BaGdZn (Pnma)

The starting structure is that of Ba2Pb (Pnma), with the Ba on one of its sites replaced by Gd, and Pb replaced by Zn.

Method
VASP relaxed the atoms and the lattice in PBE+U, with PBE PAW potentials (Zn, Ba_sv_GW, Gd), a 520 eV cutoff, Gaussian smearing of 0.1 eV, U = 6 eV on Gd f and 4×5×3 k-points along the computed cell's own vectors. The spins are collinear and spin–orbit coupling is left out, so no moment has an orbital part. An atom's moment is the part within a sphere round it, so the atoms' moments needn't add up to the cell's. In a test, a search of spin orders like the one below ended with antiparallel spins for three in four known antiferromagnets, and with parallel ones for seven in eight ferromagnets.

Computing times, on virtual CPUs of a shared Intel Xeon server
Method | k-points | Work | Runs | Total CPU time
PBE+U (VASP) | 4×5×3 | 1 cell of 12 atoms, relaxed | 6 | 14 h
A total includes any relaxation, mostly from another method's geometry, and further runs for band edges, spin states, other properties or references, whose cells and meshes can differ.

The atoms moved far, or the cell changed much in shape, as it relaxed. So its bonds may not be those of the starting structure. The PBE+U formation energy is against the pure elements, each relaxed by the same method, and has no fitted corrections. In a test on known compounds, such values lay typically 0.05 eV per atom from measured enthalpies, and over 0.18 in one case of ten. It doesn't show whether the crystal is stable against other compounds.

Structure
The crystal is orthorhombic, Pnma (No. 62), with a = 7.007 Å, b = 5.557 Å, c = 10.302 Å. These and the sites are of the conventional cell, and the computed one has 12 atoms.

Element | Site | Position | Spin moment in PBE+U (μB)
Zn | 4c | 0.1668, 1/4, 0.5943 | 0.01
Ba | 4c | 0.1569, 1/4, 0.9187 | 0.03
Gd | 4c | 0.0056, 1/4, 0.3165 | 7.10

Results
Property | Method and value
Net spin moment of the 12-atom cell | PBE+U gives 31.67 μB
Formation energy | PBE+U gives −0.019 eV/atom
Volume | PBE+U gives 33.43 Å³ per atom

In PBE+U the state given has parallel spins, and no gap or one of under 0.1 eV. Its spins started with sizes of 7 μB on Gd. The crystal was first relaxed from a start with parallel spins, and two other patterns of signs were then tried at that geometry. The first state is the one given. The nearest other had antiparallel spins that cancel, and lay 2 meV per atom of Gd above it. So small a difference leaves the true order open. The relaxation kept the symmetry of the atoms and their starting spins. Any distortions of under 0.02 Å were then averaged out.